Orthorhombic DyMn3Rh3As4 from first principles

The starting structure is that of CaRh6As4 (P-6m2), with Ca replaced by Dy, and the Rh on one of its sites replaced by Mn.

VASP relaxed the atoms and the lattice in PBE, with PBE PAW potentials (Mn_pv, As, Rh_pv, Dy_3), a 520 eV cutoff, Gaussian smearing of 0.1 eV and 7×4×2 k-points along the computed cell's own vectors. The spins are collinear and spin–orbit coupling is left out, so no moment has an orbital part. An atom's moment is the part within a sphere round it, so the atoms' moments needn't add up to the cell's. In a test, such moments on V to Ni lay typically 0.2 to 0.4 μB from measured ordered moments. In a test, a search of spin orders like the one below ended with antiparallel spins for three in four known antiferromagnets, and with parallel ones for seven in eight ferromagnets.

Computing times, on virtual CPUs of a shared Intel Xeon server
Method | k-points | Work | Runs | Total CPU time
PBE (VASP) | 7×4×2 | 1 cell of 22 atoms, relaxed | 10 | 8.1 h
A total includes any relaxation, mostly from another method's geometry, and further runs for band edges, spin states, other properties or references, whose cells and meshes can differ.

The relaxed crystal lies within 0.1 Å of the higher symmetry P-6m2. In a test of crystals so near a higher symmetry, about one in twenty had stopped over 1 meV per atom short of its minimum. The 4f electrons of Dy are frozen in the core, as in Dy³⁺, so no computed moment includes theirs. By Hund's rules the free ion has 10 μB, from spin and orbit together, and a crystal's field can lower that. The PBE formation energy is against the pure elements, each relaxed by the same method, and has no fitted corrections. In a test on known compounds, such values lay typically 0.05 eV per atom from measured enthalpies, and over 0.18 in one case of ten. It doesn't show whether the crystal is stable against other compounds.

The crystal is orthorhombic (Amm2). Its 22-atom cell in JSON:
{"lattice_angstrom": [[0.0, 0.0, 3.8453], [7.1805, 0.0, 0.0], [0.0, 12.4013, 0.0]], "species": ["Mn", "Mn", "Mn", "Mn", "Mn", "Mn", "As", "As", "As", "As", "As", "As", "As", "As", "Rh", "Rh", "Rh", "Rh", "Rh", "Rh", "Dy", "Dy"], "fractional": [[0.5, 0.8101, 0.3966], [0.5, 0.0, 0.2062], [0.5, 0.1899, 0.3966], [0.5, 0.3101, 0.8966], [0.5, 0.5, 0.7062], [0.5, 0.6899, 0.8966], [0.5, 0.7263, 0.0912], [0.5, 0.2737, 0.0912], [0.0, 0.0, 0.3328], [0.5, 0.5, 0.3165], [0.5, 0.2263, 0.5912], [0.5, 0.7737, 0.5912], [0.0, 0.5, 0.8328], [0.5, 0.0, 0.8165], [0.0, 0.5, 0.0321], [0.0, 0.7013, 0.2355], [0.0, 0.2987, 0.2355], [0.0, 0.0, 0.5321], [0.0, 0.2013, 0.7355], [0.0, 0.7987, 0.7355], [0.0, 0.0, 0.999], [0.0, 0.5, 0.499]]}

Spin moments in μB, without the 4f electrons of Dy, in the same order of atoms:
PBE: 2.74 2.67 2.74 −2.74 −2.67 −2.74 0.01 0.01 −0.08 −0.06 −0.01 −0.01 0.08 0.06 −0.07 0.08 0.08 0.07 −0.08 −0.08 0.03 −0.03

Property | Method and value
Net spin moment of the 22-atom cell, without the 4f electrons of Dy | PBE gives 0.00 μB
Formation energy | PBE gives −0.474 eV/atom
Volume | PBE gives 15.56 Å³ per atom

In PBE the state given has antiparallel spins that cancel, and no gap or one of under 0.1 eV. Its spins started with sizes of 4 μB on Mn. The cell was doubled to hold this order. The crystal was first relaxed from a start with parallel spins, and two other patterns of signs were then tried at that geometry. The lower lay 16 meV per atom of Mn below the first state, so it was relaxed in its turn and is the one given. The first had parallel spins, with a net moment of 15.61 μB for this cell. An order that wasn't tried may lie lower. The relaxation kept the symmetry of the atoms and their starting spins. Any distortions of under 0.02 Å were then averaged out. The crystal started in the space group P-6m2 and ended in Amm2. That change may belong to this one state at 0 K, and need not be seen in a sample.